Computed properties of HfTiNbVO8 (Pm)

This crystal was built from HfTi2VO8 (P2/m; itself made from TiO2 by substitution) by replacing 50% of the Ti by Nb in an ordered pattern.

We optimised the atoms and lattice with plane-wave PBEsol in VASP, keeping the symmetry. For comparison we relaxed it with the machine-learned potential PET-OMat-S.

Computing times, on virtual CPUs of a shared server
Method | k-points | One run
PBEsol (VASP) | 7×11×4 | 4.4 min on 8 CPUs
r2SCAN (VASP) | 7×11×4 | 12 min on 8 CPUs
PET-OMat-S | n/a | under 1 s on 1 CPU
One run is the wall time to compute the 12-atom cell from scratch, at fixed geometry with those k-points, plus any analysis of its bands, orbitals and charges, which differs between methods.

PBEsol often misses the gap of magnetic compounds like this one. The spins were started parallel, and another order may lie lower.

The crystal is monoclinic, Pm (No. 6), with a = 4.669 Å, b = 3.042 Å, c = 9.378 Å, β = 90.4°. Its sites are O 1b (0.693, 1/2, 0.659), 1a (0.801, 0, 0.906), 1a (0.204, 0, 0.602), 1b (0.297, 1/2, 0.853), 1b (0.694, 1/2, 0.148), 1a (0.791, 0, 0.397), 1a (0.196, 0, 0.096), 1b (0.312, 1/2, 0.337); Nb 1a (0.505, 0, 0.763); Ti 1a (0.499, 0, 0.238); V 1b (0.000, 1/2, 0.012); Hf 1b (0.007, 1/2, 0.490). Hf has 6 O at 2.02 to 2.17 Å; Ti has 6 O at 1.94 to 2.01 Å; Nb has 6 O at 1.91 to 2.05 Å.

Method | Formation energy (eV/atom) | Spin moment per atom (μB) | Volume per atom (Å³)
PBEsol | −2.964 | 0.17 | 11.10
PET-OMat-S | n/a | n/a | 11.71

It has no band gap in PBEsol.

At 0 K, PET-OMat-S finds it unstable, with imaginary vibration at the zone centre (down to 128i cm⁻¹). Its PBEsol energy of mixing from HfTi2VO8 and HfNb2VO8 in the P2/m structure is −13 meV/atom.